Relaxed structures: CdZnS2

Biaxial strain was applied to CdZnS2 in the (10-10) plane. Positive strain is tensile. Indices refer to the conventional cell of the ordered crystal (P63mc). The atoms and the rest of the lattice relaxed, so that the only stress is the imposed one.

CdZnS2 (P63mc), relaxed in PBEsol (VASP):
{"group": "P6_3mc", "cell": {"a": 3.938, "c": 13.06}, "sites": [["Cd", "2a", 0, 0, 0.0033], ["S", "2a", 0, 0, 0.1956], ["S", "2b", "1/3", "2/3", 0.4266], ["Zn", "2b", "1/3", "2/3", 0.2494]]}

CdZnS2 (P63mc), relaxed in LDA (SIESTA):
{"group": "P6_3mc", "cell": {"a": 3.909, "c": 12.96}, "sites": [["Cd", "2a", 0, 0, 0.0033], ["S", "2a", 0, 0, 0.1952], ["S", "2b", "1/3", "2/3", 0.4273], ["Zn", "2b", "1/3", "2/3", 0.2492]]}

CdZnS2 (P63mc), -2% biaxial strain in the (10-10) plane, relaxed in PBEsol (VASP):
{"group": "Cmc2_1", "cell": {"a": 3.859, "b": 6.965, "c": 12.799}, "sites": [["Cd", "4a", 0, 0.0038, 0.9976], ["S", "4a", 0, 0.0013, 0.8031], ["S", "4a", 0, 0.3226, 0.5725], ["Zn", "4a", 0, 0.3306, 0.7518]]}

CdZnS2 (P63mc), -2% biaxial strain in the (10-10) plane, relaxed in LDA (SIESTA):
{"group": "Cmc2_1", "cell": {"a": 3.831, "b": 6.924, "c": 12.701}, "sites": [["Cd", "4a", 0, 0.0035, 0.9978], ["S", "4a", 0, 0.0024, 0.8035], ["S", "4a", 0, 0.3227, 0.5718], ["Zn", "4a", 0, 0.3311, 0.752]]}

CdZnS2 (P63mc), -1% biaxial strain in the (10-10) plane, relaxed in PBEsol (VASP):
{"group": "Cmc2_1", "cell": {"a": 3.899, "b": 6.892, "c": 12.93}, "sites": [["Cd", "4a", 0, 0.0018, 0.9971], ["S", "4a", 0, 0.0007, 0.8038], ["S", "4a", 0, 0.3281, 0.573], ["Zn", "4a", 0, 0.332, 0.7512]]}

CdZnS2 (P63mc), -1% biaxial strain in the (10-10) plane, relaxed in LDA (SIESTA):
{"group": "Cmc2_1", "cell": {"a": 3.87, "b": 6.847, "c": 12.83}, "sites": [["Cd", "4a", 0, 0.0016, 0.9972], ["S", "4a", 0, 0.0012, 0.8041], ["S", "4a", 0, 0.3281, 0.5723], ["Zn", "4a", 0, 0.3322, 0.7514]]}

CdZnS2 (P63mc), +1% biaxial strain in the (10-10) plane, relaxed in PBEsol (VASP):
{"group": "Cmc2_1", "cell": {"a": 3.978, "b": 6.751, "c": 13.191}, "sites": [["Cd", "4a", 0, 0.0017, 0.0037], ["S", "4a", 0, 0.0001, 0.6951], ["S", "4a", 0, 0.3386, 0.9262], ["Zn", "4a", 0, 0.3356, 0.75]]}

CdZnS2 (P63mc), +1% biaxial strain in the (10-10) plane, relaxed in LDA (SIESTA):
{"group": "Cmc2_1", "cell": {"a": 3.948, "b": 6.697, "c": 13.089}, "sites": [["Cd", "4a", 0, 0.0016, 0.0037], ["S", "4a", 0, 0.001, 0.1946], ["S", "4a", 0, 0.3386, 0.9269], ["Zn", "4a", 0, 0.3347, 0.7498]]}

CdZnS2 (P63mc), +2% biaxial strain in the (10-10) plane, relaxed in PBEsol (VASP):
{"group": "Cmc2_1", "cell": {"a": 4.017, "b": 6.685, "c": 13.321}, "sites": [["Cd", "4a", 0, 0.0031, 0.004], ["S", "4a", 0, 0.001, 0.1946], ["S", "4a", 0, 0.3435, 0.9258], ["Zn", "4a", 0, 0.3364, 0.7505]]}

CdZnS2 (P63mc), +2% biaxial strain in the (10-10) plane, relaxed in WC (GPAW):
{"group": "Cmc2_1", "cell": {"a": 4.01, "b": 6.674, "c": 13.302}, "sites": [["Cd", "4a", 0, 0.0029, 0.004], ["S", "4a", 0, 0.0014, 0.1945], ["S", "4a", 0, 0.3433, 0.926], ["Zn", "4a", 0, 0.336, 0.7505]]}

CdZnS2 (P63mc), +2% biaxial strain in the (10-10) plane, relaxed in LDA (SIESTA):
{"group": "Cmc2_1", "cell": {"a": 3.987, "b": 6.625, "c": 13.219}, "sites": [["Cd", "4a", 0, 0.0031, 0.0041], ["S", "4a", 0, 0.0021, 0.1941], ["S", "4a", 0, 0.3439, 0.9265], ["Zn", "4a", 0, 0.336, 0.7504]]}

CdZnS2 (P63mc), +2% biaxial strain in the (10-10) plane, other dimensions held, relaxed in PBEsol (VASP):
{"group": "Cmc2_1", "cell": {"a": 4.017, "b": 6.821, "c": 13.321}, "sites": [["Cd", "4a", 0, 0.0013, 0.0032], ["S", "4a", 0, 0.0008, 0.1949], ["S", "4a", 0, 0.338, 0.9265], ["Zn", "4a", 0, 0.3342, 0.7504]]}

CdZnS2 (P63mc), +2% biaxial strain in the (10-10) plane, other dimensions held, relaxed in LDA (SIESTA):
{"group": "Cmc2_1", "cell": {"a": 3.987, "b": 6.771, "c": 13.219}, "sites": [["Cd", "4a", 0, 0.0014, 0.0032], ["S", "4a", 0, 0.0006, 0.1944], ["S", "4a", 0, 0.3381, 0.9272], ["Zn", "4a", 0, 0.3348, 0.7501]]}
